Relaxed structures: Nb3W2Mo

Films of Nb3W2Mo with (11-20) faces were cut to different thicknesses. Each has the bulk's composition, and bare surfaces. The in-plane lattice was held at the bulk's, and all atoms relaxed.

The (11-20) surface of Nb3W2Mo (P3m1), 4.6 Å film, relaxed in PBE (GPAW):
12
Lattice="5.6045 0 0 0 7.9055 0 0 0 15.2822" pbc="T T F"
Nb 4.663 1.276 6.49
Nb 0.005 3.971 6.47
Nb 2.828 3.973 6.512
W 1.841 1.269 6.682
Mo 0.898 6.624 6.69
W 3.776 6.603 6.706
Mo 0.898 2.671 8.592
W 3.776 2.651 8.576
W 1.841 5.222 8.6
Nb 0.005 0.018 8.813
Nb 2.828 0.021 8.77
Nb 4.663 5.229 8.792

The (11-20) surface of Nb3W2Mo (P3m1), 6.8 Å film, relaxed in PBE (GPAW):
18
Lattice="5.6045 0 0 0 7.9055 0 0 0 17.5643" pbc="T T F"
Nb 4.682 1.32 6.478
Nb 2.793 3.938 6.494
Nb 0.003 3.974 6.461
W 1.875 1.318 6.614
Mo 0.936 6.595 6.608
W 3.715 6.581 6.603
Nb 2.822 0.013 8.782
Mo 0.949 2.636 8.782
W 3.757 2.647 8.782
W 1.838 5.247 8.782
Nb 4.643 5.252 8.782
Nb 0.017 7.905 8.782
W 1.875 1.318 10.95
Mo 0.936 6.595 10.956
W 3.715 6.581 10.962
Nb 4.682 1.32 11.086
Nb 2.793 3.938 11.071
Nb 0.003 3.974 11.104

The (11-20) surface of Nb3W2Mo (P3m1), 9.1 Å film, relaxed in PBE (GPAW):
24
Lattice="5.6045 0 0 0 7.9055 0 0 0 19.8465" pbc="T T F"
Nb 4.668 1.312 6.496
Nb 0.014 3.964 6.485
Nb 2.797 3.951 6.504
W 1.862 1.31 6.639
Mo 0.946 6.599 6.626
W 3.714 6.591 6.63
W 3.746 2.64 8.745
Nb 0.017 0 8.782
Nb 2.81 0.004 8.796
Mo 0.946 2.636 8.754
W 1.849 5.259 8.759
Nb 4.654 5.262 8.774
W 1.849 1.306 11.088
Nb 4.654 1.309 11.072
Nb 0.017 3.952 11.065
Nb 2.81 3.957 11.051
Mo 0.946 6.588 11.092
W 3.746 6.592 11.102
Mo 0.946 2.646 13.221
W 3.714 2.639 13.217
W 1.862 5.263 13.208
Nb 2.797 7.904 13.343
Nb 0.014 0.012 13.361
Nb 4.668 5.264 13.35
